Sc3RuCo2Sn3 (P-62m)

The starting structure is a calculated one from the Alexandria database (agm004504040).

How was it computed?
Structure relaxed by PBEsol in our DFT code. Also run on that structure: the hybrid HSE06 (our DFT code) and r2SCAN (VASP). Relaxed separately: the machine-learned potential PET-OMat-S.

Computing times, on virtual CPUs of a shared AMD EPYC server
Method | k-points | One run
PBEsol (our DFT code) | 5×5×9 | 60 s on 1 CPU
r2SCAN (VASP) | 5×5×9 | not given
HSE06 (our DFT code) | 5×5×9 | 2.8 min on 12 CPUs
PET-OMat-S | n/a | under 1 s on 1 CPU
One run is the wall time to compute the 9-atom cell from scratch, at fixed geometry with those k-points, plus any analysis of its bands, orbitals and charges, which differs between methods.

HSE06 tends to make a metal's bands too wide and its moments too large, so a GGA is often nearer to measurement. The density of states is a broadened average over interpolated bands, and can be 20% or more from the value at the Fermi level itself. The spins were started parallel, and another order may lie lower.

Where are the atoms?
The crystal is hexagonal, P-62m (No. 189), with a = 7.391 Å, c = 3.301 Å. Its sites are Sc 3g (0, 0.6119, 1/2); Co 2c (1/3, 2/3, 0); Ru 1b (0, 0, 1/2); Sn 3f (0, 0.2893, 0).

What does the calculation predict?
Property | Method and value
Formation energy (eV/atom) | PBEsol gives −0.539, PET-OMat-S gives −0.495
Spin moment per atom (μB) | PBEsol gives 0.02, HSE06 gives 0.19, r2SCAN gives 0.10
Volume per atom (Å³) | PBEsol gives 17.35, PET-OMat-S gives 18.10
Bulk modulus (GPa) | PBEsol gives 127, PET-OMat-S gives 114
Density of states at E_F (states/eV per atom) | PBEsol gives 0.69, HSE06 gives 0.42, r2SCAN gives 0.69
Shear modulus (GPa) | PBEsol gives 53, PET-OMat-S gives 56
Debye temperature from elasticity (K) | PBEsol gives 340, PET-OMat-S gives 352
Highest phonon at Γ (cm⁻¹) | PBEsol gives 270, PET-OMat-S gives 253

It has no band gap in PBEsol, and the states at the Fermi level are mainly Co d and Sc d. It has none in HSE06 either.

What is known of its stability?
At 0 K, PBEsol finds no imaginary vibration at the zone centre.